Relaxed structures: ScInTe2

In ScInTe2, every Te atom was replaced by S, Se or Po. Each began in the structure of ScInTe2, and the atoms and the lattice relaxed within its symmetry.

ScInTe2 (P-3m1), relaxed in r2SCAN (VASP):
{"group": "P-3m1", "cell": {"a": 4.218, "c": 8.184}, "sites": [["In", "1a", 0, 0, 0], ["Sc", "1b", 0, 0, 0.5], ["Te", "2d", "1/3", "2/3", 0.2957]]}

ScInTe2 (P-3m1), relaxed in PBEsol (VASP):
{"group": "P-3m1", "cell": {"a": 4.12, "c": 8.07}, "sites": [["In", "1a", 0, 0, 0], ["Sc", "1b", 0, 0, 0.5], ["Te", "2d", "1/3", "2/3", 0.2915]]}

ScInTe2 (P-3m1), relaxed in LDA (GPAW):
{"group": "P-3m1", "cell": {"a": 4.062, "c": 7.944}, "sites": [["In", "1a", 0, 0, 0], ["Sc", "1b", 0, 0, 0.5], ["Te", "2d", "1/3", "2/3", 0.2898]]}

ScInTe2 (P-3m1), relaxed in SG4 (VASP):
{"group": "P-3m1", "cell": {"a": 4.086, "c": 8.08}, "sites": [["In", "1a", 0, 0, 0], ["Sc", "1b", 0, 0, 0.5], ["Te", "2d", "1/3", "2/3", 0.2899]]}

ScInTe2 (P-3m1), relaxed in SCAN (VASP):
{"group": "P-3m1", "cell": {"a": 4.222, "c": 8.156}, "sites": [["In", "1a", 0, 0, 0], ["Sc", "1b", 0, 0, 0.5], ["Te", "2d", "1/3", "2/3", 0.296]]}

ScInTe2 (P-3m1), relaxed in WC (SIESTA):
{"group": "P-3m1", "cell": {"a": 4.142, "c": 8.126}, "sites": [["In", "1a", 0, 0, 0], ["Sc", "1b", 0, 0, 0.5], ["Te", "2d", "1/3", "2/3", 0.2927]]}

ScInS2 (P-3m1), relaxed in PBEsol (VASP):
{"group": "P-3m1", "cell": {"a": 3.677, "c": 7.486}, "sites": [["In", "1a", 0, 0, 0], ["S", "2d", "1/3", "2/3", 0.3068], ["Sc", "1b", 0, 0, 0.5]]}

ScInS2 (P-3m1), relaxed in SG4 (VASP):
{"group": "P-3m1", "cell": {"a": 3.658, "c": 7.485}, "sites": [["In", "1a", 0, 0, 0], ["S", "2d", "1/3", "2/3", 0.306], ["Sc", "1b", 0, 0, 0.5]]}

ScInS2 (P-3m1), relaxed in SCAN (VASP):
{"group": "P-3m1", "cell": {"a": 3.746, "c": 7.585}, "sites": [["In", "1a", 0, 0, 0], ["S", "2d", "1/3", "2/3", 0.3105], ["Sc", "1b", 0, 0, 0.5]]}

ScInSe2 (P-3m1), relaxed in PBEsol (VASP):
{"group": "P-3m1", "cell": {"a": 3.84, "c": 7.715}, "sites": [["In", "1a", 0, 0, 0], ["Sc", "1b", 0, 0, 0.5], ["Se", "2d", "1/3", "2/3", 0.3007]]}

ScInSe2 (P-3m1), relaxed in LDA (GPAW):
{"group": "P-3m1", "cell": {"a": 3.789, "c": 7.607}, "sites": [["In", "1a", 0, 0, 0], ["Sc", "1b", 0, 0, 0.5], ["Se", "2d", "1/3", "2/3", 0.2994]]}

ScInSe2 (P-3m1), relaxed in SG4 (VASP):
{"group": "P-3m1", "cell": {"a": 3.818, "c": 7.723}, "sites": [["In", "1a", 0, 0, 0], ["Sc", "1b", 0, 0, 0.5], ["Se", "2d", "1/3", "2/3", 0.2997]]}

ScInSe2 (P-3m1), relaxed in SCAN (VASP):
{"group": "P-3m1", "cell": {"a": 3.912, "c": 7.827}, "sites": [["In", "1a", 0, 0, 0], ["Sc", "1b", 0, 0, 0.5], ["Se", "2d", "1/3", "2/3", 0.3054]]}

ScInPo2 (P-3m1), relaxed in PBEsol (VASP):
{"group": "P-3m1", "cell": {"a": 4.236, "c": 8.202}, "sites": [["In", "1a", 0, 0, 0], ["Po", "2d", "1/3", "2/3", 0.2874], ["Sc", "1b", 0, 0, 0.5]]}

ScInPo2 (P-3m1), relaxed in SG4 (VASP):
{"group": "P-3m1", "cell": {"a": 4.199, "c": 8.242}, "sites": [["In", "1a", 0, 0, 0], ["Po", "2d", "1/3", "2/3", 0.2862], ["Sc", "1b", 0, 0, 0.5]]}

ScInPo2 (P-3m1), relaxed in SCAN (VASP):
{"group": "P-3m1", "cell": {"a": 4.3, "c": 8.2}, "sites": [["In", "1a", 0, 0, 0], ["Po", "2d", "1/3", "2/3", 0.288], ["Sc", "1b", 0, 0, 0.5]]}

ScInPo2 (P-3m1), relaxed in WC (SIESTA):
{"group": "P-3m1", "cell": {"a": 4.26, "c": 8.249}, "sites": [["In", "1a", 0, 0, 0], ["Po", "2d", "1/3", "2/3", 0.2882], ["Sc", "1b", 0, 0, 0.5]]}

ScInSe2 (P-3m1), held on the lattice of ScInTe2, relaxed in r2SCAN (VASP):
{"group": "P-3m1", "cell": {"a": 4.216, "c": 8.189}, "sites": [["In", "1a", 0, 0, 0], ["Sc", "1b", 0, 0, 0.5], ["Se", "2d", "1/3", "2/3", 0.321]]}

ScInSe2 (P-3m1), held on the lattice of ScInTe2, relaxed in PBEsol (VASP):
{"group": "P-3m1", "cell": {"a": 4.121, "c": 8.069}, "sites": [["In", "1a", 0, 0, 0], ["Sc", "1b", 0, 0, 0.5], ["Se", "2d", "1/3", "2/3", 0.3169]]}

ScInSe2 (P-3m1), held on the lattice of ScInTe2, relaxed in SG4 (VASP):
{"group": "P-3m1", "cell": {"a": 4.086, "c": 8.08}, "sites": [["In", "1a", 0, 0, 0], ["Sc", "1b", 0, 0, 0.5], ["Se", "2d", "1/3", "2/3", 0.3156]]}

ScInSe2 (P-3m1), held on the lattice of ScInTe2, relaxed in SCAN (VASP):
{"group": "P-3m1", "cell": {"a": 4.222, "c": 8.157}, "sites": [["In", "1a", 0, 0, 0], ["Sc", "1b", 0, 0, 0.5], ["Se", "2d", "1/3", "2/3", 0.3213]]}
